Relaxed structures: Ti3VC3

Films of Ti3VC3 with (001) faces were cut to different thicknesses. Each has the bulk's composition, and bare surfaces. Indices refer to the conventional cell of the ordered crystal (Cmcm). The in-plane lattice was held at the bulk's, and all atoms relaxed.

The (001) surface of Ti3VC3 (Cmcm), 4.3 Å film, relaxed in r2SCAN:
14
Lattice="5.9858 -0.0256 0 -0.2396 5.9811 0 0 0 15.1512" pbc="T T F"
C 5.201 0.732 6.435
C 2.268 0.802 6.397
C 5.026 3.66 6.397
V 3.822 2.062 6.65
Ti 0.668 2.235 6.596
Ti 3.536 5.208 6.596
Ti 0.465 5.301 6.556
V 1.924 3.893 8.502
Ti 2.21 0.748 8.555
Ti 5.281 0.655 8.596
Ti 5.078 3.72 8.555
C 0.545 5.224 8.716
C 0.721 2.295 8.754
C 3.478 5.153 8.754

The (001) surface of Ti3VC3 (Cmcm), 4.3 Å film, relaxed in PBEsol:
14
Lattice="5.9495 0.0005 0 -0.2123 5.9457 0 0 0 15.1512" pbc="T T F"
C 2.256 0.803 6.41
C 5.171 0.751 6.442
C 5.015 3.663 6.41
Ti 0.668 2.223 6.6
Ti 3.54 5.199 6.6
Ti 0.491 5.268 6.566
V 3.792 2.082 6.665
V 1.945 3.864 8.486
Ti 2.198 0.747 8.551
Ti 5.247 0.679 8.586
Ti 5.069 3.723 8.551
C 0.722 2.283 8.741
C 3.481 5.143 8.741
C 0.566 5.195 8.71

The (001) surface of Ti3VC3 (Cmcm), 6.5 Å film, relaxed in r2SCAN:
21
Lattice="5.9858 -0.0256 0 -0.2396 5.9811 0 0 0 17.3024" pbc="T T F"
C 5.194 0.739 6.433
C 2.268 0.802 6.378
C 5.026 3.66 6.378
V 3.808 2.076 6.624
Ti 0.667 2.245 6.592
Ti 3.527 5.209 6.592
Ti 0.449 5.317 6.559
Ti 5.259 0.676 8.651
Ti 2.225 0.763 8.651
C 0.71 2.284 8.651
Ti 5.063 3.704 8.651
V 1.965 3.854 8.651
C 0.551 5.218 8.651
C 3.489 5.165 8.651
V 3.808 2.076 10.679
Ti 0.667 2.245 10.71
Ti 3.527 5.209 10.71
Ti 0.449 5.317 10.744
C 5.194 0.739 10.869
C 2.268 0.802 10.925
C 5.026 3.66 10.925

The (001) surface of Ti3VC3 (Cmcm), 6.5 Å film, relaxed in PBEsol:
21
Lattice="5.9495 0.0005 0 -0.2123 5.9457 0 0 0 17.3024" pbc="T T F"
C 2.256 0.807 6.406
C 5.012 3.662 6.406
C 5.161 0.761 6.459
Ti 0.664 2.23 6.603
Ti 3.533 5.203 6.603
Ti 0.477 5.281 6.576
V 3.771 2.102 6.703
Ti 2.206 0.748 8.651
Ti 5.234 0.691 8.651
C 0.714 2.269 8.651
Ti 5.068 3.715 8.651
V 1.993 3.818 8.651
C 0.578 5.183 8.651
C 3.495 5.152 8.651
V 3.771 2.102 10.6
Ti 0.664 2.23 10.699
Ti 3.533 5.203 10.699
Ti 0.477 5.281 10.726
C 5.161 0.761 10.844
C 2.256 0.807 10.897
C 5.012 3.662 10.897

The (001) surface of Ti3VC3 (Cmcm), 8.6 Å film, relaxed in r2SCAN:
28
Lattice="5.9858 -0.0256 0 -0.2396 5.9811 0 0 0 19.4536" pbc="T T F"
C 5.203 0.729 6.446
C 2.278 0.799 6.354
C 5.029 3.65 6.354
Ti 0.462 5.305 6.539
V 3.816 2.068 6.603
Ti 0.673 2.234 6.585
Ti 3.538 5.204 6.585
C 0.719 2.285 8.636
V 1.966 3.853 8.583
C 0.552 5.217 8.635
C 3.489 5.155 8.636
Ti 5.277 0.659 8.664
Ti 2.235 0.762 8.67
Ti 5.065 3.695 8.67
C 5.194 0.738 10.819
C 2.258 0.8 10.818
Ti 0.681 2.261 10.783
C 5.027 3.671 10.818
Ti 3.511 5.194 10.783
Ti 0.47 5.297 10.789
V 3.78 2.103 10.871
Ti 5.285 0.651 12.914
Ti 2.208 0.752 12.869
Ti 5.074 3.722 12.869
V 1.93 3.887 12.851
C 0.543 5.226 13.007
C 0.717 2.306 13.1
C 3.468 5.156 13.1

The (001) surface of Ti3VC3 (Cmcm), 8.6 Å film, relaxed in PBEsol:
28
Lattice="5.9495 0.0005 0 -0.2123 5.9457 0 0 0 19.4536" pbc="T T F"
C 2.264 0.803 6.388
C 5.016 3.655 6.388
C 5.169 0.753 6.477
Ti 0.67 2.222 6.608
Ti 3.54 5.197 6.608
Ti 0.488 5.27 6.57
V 3.781 2.093 6.663
C 0.721 2.271 8.648
V 1.991 3.82 8.607
C 3.493 5.144 8.648
C 0.576 5.185 8.648
Ti 5.244 0.681 8.673
Ti 2.217 0.755 8.675
Ti 5.062 3.703 8.675
C 2.244 0.802 10.805
C 5.161 0.761 10.805
V 3.746 2.126 10.846
Ti 0.675 2.243 10.778
C 5.016 3.675 10.805
Ti 3.52 5.192 10.778
Ti 0.493 5.265 10.781
Ti 2.197 0.749 12.846
Ti 5.067 3.724 12.846
V 1.956 3.853 12.791
Ti 5.249 0.676 12.883
C 0.568 5.193 12.977
C 0.722 2.291 13.066
C 3.474 5.143 13.066

The (001) surface of Ti3VC3 (Cmcm), 10.8 Å film, relaxed in r2SCAN:
35
Lattice="5.9858 -0.0256 0 -0.2396 5.9811 0 0 0 21.6048" pbc="T T F"
C 2.273 0.801 6.341
C 5.027 3.656 6.341
C 5.2 0.733 6.42
V 3.817 2.067 6.541
Ti 0.455 5.311 6.523
Ti 0.672 2.244 6.569
Ti 3.528 5.204 6.569
Ti 5.268 0.667 8.638
C 0.716 2.291 8.619
V 1.949 3.869 8.585
C 0.548 5.222 8.632
C 3.482 5.158 8.619
Ti 2.235 0.771 8.654
Ti 5.056 3.694 8.654
C 5.193 0.739 10.802
C 2.267 0.819 10.802
V 3.784 2.099 10.802
Ti 0.675 2.252 10.802
C 5.009 3.661 10.802
Ti 3.519 5.201 10.802
Ti 0.466 5.3 10.802
Ti 5.268 0.667 12.967
Ti 2.235 0.771 12.951
C 0.716 2.291 12.986
Ti 5.056 3.694 12.951
V 1.949 3.869 13.02
C 0.548 5.222 12.973
C 3.482 5.158 12.986
Ti 0.672 2.244 15.035
Ti 3.528 5.204 15.035
V 3.817 2.067 15.064
Ti 0.455 5.311 15.081
C 5.2 0.733 15.185
C 2.273 0.801 15.264
C 5.027 3.656 15.264

The (001) surface of Ti3VC3 (Cmcm), 10.8 Å film, relaxed in PBEsol:
35
Lattice="5.9495 0.0005 0 -0.2123 5.9457 0 0 0 21.6048" pbc="T T F"
C 2.259 0.806 6.389
C 5.013 3.66 6.389
C 5.167 0.756 6.47
V 3.779 2.095 6.645
Ti 0.667 2.229 6.604
Ti 3.534 5.199 6.604
Ti 0.483 5.275 6.566
C 0.72 2.276 8.645
V 1.98 3.83 8.617
C 3.488 5.146 8.645
Ti 5.238 0.687 8.663
Ti 2.214 0.757 8.675
Ti 5.06 3.707 8.675
C 0.574 5.187 8.656
C 2.252 0.816 10.802
C 5.161 0.761 10.802
V 3.743 2.129 10.802
Ti 0.669 2.236 10.802
C 5.003 3.667 10.802
Ti 3.527 5.198 10.802
Ti 0.494 5.265 10.802
Ti 5.238 0.687 12.942
Ti 2.214 0.757 12.93
Ti 5.06 3.707 12.93
C 0.574 5.187 12.949
C 0.72 2.276 12.96
V 1.98 3.83 12.988
C 3.488 5.146 12.96
V 3.779 2.095 14.96
Ti 0.667 2.229 15
Ti 3.534 5.199 15
Ti 0.483 5.275 15.039
C 5.167 0.756 15.135
C 2.259 0.806 15.215
C 5.013 3.66 15.215
